Relaxed structures: Ca2ZnSn

In Ca2ZnSn, every Sn atom was replaced by Si, Ge or Pb. Each began in the structure of Ca2ZnSn, and the atoms and the lattice relaxed within its symmetry.

Ca2ZnSn (Fm-3m), relaxed in PBEsol (GPAW):
{"group": "Fm-3m", "cell": {"a": 7.428}, "sites": [["Ca", "8c", 0.25, 0.25, 0.25], ["Sn", "4b", 0, 0, 0.5], ["Zn", "4a", 0, 0, 0]]}

Ca2ZnSn (Fm-3m), relaxed in mBEEF (VASP):
{"group": "Fm-3m", "cell": {"a": 7.594}, "sites": [["Ca", "8c", 0.25, 0.25, 0.25], ["Sn", "4b", 0, 0, 0.5], ["Zn", "4a", 0, 0, 0]]}

Ca2ZnSn (Fm-3m), relaxed in r2SCAN0 (VASP):
{"group": "Fm-3m", "cell": {"a": 7.564}, "sites": [["Ca", "8c", 0.25, 0.25, 0.25], ["Sn", "4b", 0, 0, 0.5], ["Zn", "4a", 0, 0, 0]]}

Ca2ZnSn (Fm-3m), relaxed in HSE06 (VASP):
{"group": "Fm-3m", "cell": {"a": 7.58}, "sites": [["Ca", "8c", 0.25, 0.25, 0.25], ["Sn", "4b", 0, 0, 0.5], ["Zn", "4a", 0, 0, 0]]}

Ca2ZnSi (Fm-3m), relaxed in mBEEF (VASP):
{"group": "Fm-3m", "cell": {"a": 7.292}, "sites": [["Ca", "8c", 0.25, 0.25, 0.25], ["Si", "4b", 0, 0, 0.5], ["Zn", "4a", 0, 0, 0]]}

Ca2ZnSi (Fm-3m), relaxed in HSE06 (VASP):
{"group": "Fm-3m", "cell": {"a": 7.26}, "sites": [["Ca", "8c", 0.25, 0.25, 0.25], ["Si", "4b", 0, 0, 0.5], ["Zn", "4a", 0, 0, 0]]}

Ca2ZnGe (Fm-3m), relaxed in AM05 (VASP):
{"group": "Fm-3m", "cell": {"a": 7.187}, "sites": [["Ca", "8c", 0.25, 0.25, 0.25], ["Ge", "4b", 0, 0, 0.5], ["Zn", "4a", 0, 0, 0]]}

Ca2ZnGe (Fm-3m), relaxed in mBEEF (VASP):
{"group": "Fm-3m", "cell": {"a": 7.333}, "sites": [["Ca", "8c", 0.25, 0.25, 0.25], ["Ge", "4b", 0, 0, 0.5], ["Zn", "4a", 0, 0, 0]]}

Ca2ZnGe (Fm-3m), relaxed in r2SCAN (GPAW):
{"group": "Fm-3m", "cell": {"a": 7.255}, "sites": [["Ca", "8c", 0.25, 0.25, 0.25], ["Ge", "4b", 0, 0, 0.5], ["Zn", "4a", 0, 0, 0]]}

Ca2ZnGe (Fm-3m), relaxed in r2SCAN0 (VASP):
{"group": "Fm-3m", "cell": {"a": 7.279}, "sites": [["Ca", "8c", 0.25, 0.25, 0.25], ["Ge", "4b", 0, 0, 0.5], ["Zn", "4a", 0, 0, 0]]}

Ca2ZnGe (Fm-3m), relaxed in HSE06 (VASP):
{"group": "Fm-3m", "cell": {"a": 7.32}, "sites": [["Ca", "8c", 0.25, 0.25, 0.25], ["Ge", "4b", 0, 0, 0.5], ["Zn", "4a", 0, 0, 0]]}

Ca2ZnGe (Fm-3m), held on the lattice of Ca2ZnSn, relaxed in PBEsol (GPAW):
{"group": "Fm-3m", "cell": {"a": 7.428}, "sites": [["Ca", "8c", 0.25, 0.25, 0.25], ["Ge", "4b", 0, 0, 0.5], ["Zn", "4a", 0, 0, 0]]}

Ca2ZnGe (Fm-3m), held on the lattice of Ca2ZnSn, relaxed in mBEEF (VASP):
{"group": "Fm-3m", "cell": {"a": 7.598}, "sites": [["Ca", "8c", 0.25, 0.25, 0.25], ["Ge", "4b", 0, 0, 0.5], ["Zn", "4a", 0, 0, 0]]}

Ca2ZnGe (Fm-3m), held on the lattice of Ca2ZnSn, relaxed in r2SCAN (GPAW):
{"group": "Fm-3m", "cell": {"a": 7.522}, "sites": [["Ca", "8c", 0.25, 0.25, 0.25], ["Ge", "4b", 0, 0, 0.5], ["Zn", "4a", 0, 0, 0]]}

Ca2ZnGe (Fm-3m), held on the lattice of Ca2ZnSn, relaxed in HSE06 (VASP):
{"group": "Fm-3m", "cell": {"a": 7.587}, "sites": [["Ca", "8c", 0.25, 0.25, 0.25], ["Ge", "4b", 0, 0, 0.5], ["Zn", "4a", 0, 0, 0]]}
